Relaxed structures: PdAs2

Films of PdAs2 with (001) faces were cut to different thicknesses. Each has the bulk's composition, and bare surfaces. The in-plane lattice was held at the bulk's, and all atoms relaxed.

The (001) surface of PdAs2 (Pa-3), 6.0 Å film, relaxed in r2SCAN (VASP):
12
Lattice="6.0309 0 0 0 6.0309 0 0 0 17.4005" pbc="T T F"
As 5.264 0.782 6.649
As 3.782 3.798 6.649
Pd 5.96 2.979 7.406
Pd 3.086 5.994 7.406
As 2.282 2.27 7.693
As 0.733 5.285 7.693
As 5.298 2.27 9.707
As 3.749 5.285 9.707
Pd 2.944 2.979 9.995
Pd 0.071 5.994 9.995
As 2.249 0.782 10.752
As 0.767 3.798 10.752

The (001) surface of PdAs2 (Pa-3), 6.0 Å film, relaxed in PBEsol (Quantum ESPRESSO):
12
Lattice="5.9979 0 0 0 5.9979 0 0 0 17.4005" pbc="T T F"
As 5.224 0.787 6.656
As 3.773 3.786 6.656
Pd 5.932 2.965 7.413
Pd 3.065 5.964 7.413
As 2.259 2.246 7.706
As 0.74 5.245 7.706
As 5.258 2.246 9.694
As 3.739 5.245 9.694
Pd 2.933 2.965 9.988
Pd 0.066 5.964 9.988
As 2.225 0.787 10.744
As 0.774 3.786 10.744

The (001) surface of PdAs2 (Pa-3), 9.0 Å film, relaxed in r2SCAN (VASP):
18
Lattice="6.0309 0 0 0 6.0309 0 0 0 20.3936" pbc="T T F"
As 5.233 1.144 6.605
As 3.813 4.16 6.605
Pd 3.033 0.305 7.387
Pd 6.013 3.32 7.387
As 2.351 2.623 7.782
As 0.665 5.639 7.782
As 5.31 2.285 9.517
As 3.736 5.3 9.517
Pd 0 0 10.197
Pd 3.015 3.015 10.197
As 2.294 0.731 10.877
As 0.721 3.746 10.877
As 5.366 0.392 12.611
As 3.68 3.407 12.611
Pd 0.018 2.711 13.007
Pd 2.998 5.726 13.007
As 2.218 1.871 13.789
As 0.798 4.886 13.789

The (001) surface of PdAs2 (Pa-3), 9.0 Å film, relaxed in PBEsol (Quantum ESPRESSO):
18
Lattice="5.9979 0 0 0 5.9979 0 0 0 20.3936" pbc="T T F"
As 5.182 1.356 6.656
As 3.815 4.355 6.656
Pd 3.014 0.509 7.452
Pd 5.983 3.508 7.452
As 2.309 2.801 7.792
As 0.69 5.8 7.792
As 5.263 2.261 9.497
As 3.734 5.26 9.497
Pd 0 0 10.197
Pd 2.999 2.999 10.197
As 2.264 0.738 10.896
As 0.735 3.737 10.896
As 5.308 0.198 12.601
As 3.689 3.197 12.601
Pd 0.015 2.49 12.942
Pd 2.984 5.489 12.942
As 2.183 1.643 13.738
As 0.816 4.642 13.738

The (001) surface of PdAs2 (Pa-3), 12.0 Å film, relaxed in r2SCAN (VASP):
24
Lattice="6.0309 0 0 0 6.0309 0 0 0 23.3867" pbc="T T F"
As 5.241 0.958 6.607
As 3.805 3.973 6.607
Pd 3.034 0.12 7.36
Pd 6.012 3.136 7.36
As 2.336 2.438 7.794
As 0.679 5.454 7.794
As 5.315 2.127 9.498
As 3.732 5.143 9.498
Pd 2.991 2.864 10.193
Pd 0.024 5.879 10.193
As 2.326 0.54 10.857
As 0.689 3.555 10.857
As 5.341 0.54 12.529
As 3.705 3.555 12.529
Pd 6.006 2.864 13.194
Pd 3.04 5.879 13.194
As 2.299 2.127 13.889
As 0.716 5.143 13.889
As 5.352 2.438 15.592
As 3.694 5.454 15.592
Pd 0.019 0.12 16.026
Pd 2.997 3.136 16.026
As 2.226 0.958 16.78
As 0.79 3.973 16.78

The (001) surface of PdAs2 (Pa-3), 12.0 Å film, relaxed in PBEsol (Quantum ESPRESSO):
24
Lattice="5.9979 0 0 0 5.9979 0 0 0 23.3867" pbc="T T F"
As 5.185 1.001 6.652
As 3.812 4 6.652
Pd 3.004 0.161 7.393
Pd 5.993 3.16 7.393
As 2.313 2.453 7.824
As 0.686 5.452 7.824
As 5.263 2.064 9.492
As 3.733 5.063 9.492
Pd 2.973 2.814 10.211
Pd 0.026 5.813 10.211
As 2.314 0.504 10.867
As 0.685 3.503 10.867
As 5.313 0.504 12.52
As 3.684 3.503 12.52
Pd 5.972 2.814 13.175
Pd 3.025 5.813 13.175
As 2.264 2.064 13.894
As 0.734 5.063 13.894
As 5.312 2.453 15.562
As 3.685 5.452 15.562
Pd 0.005 0.161 15.994
Pd 2.994 3.16 15.994
As 2.186 1.001 16.735
As 0.813 4 16.735
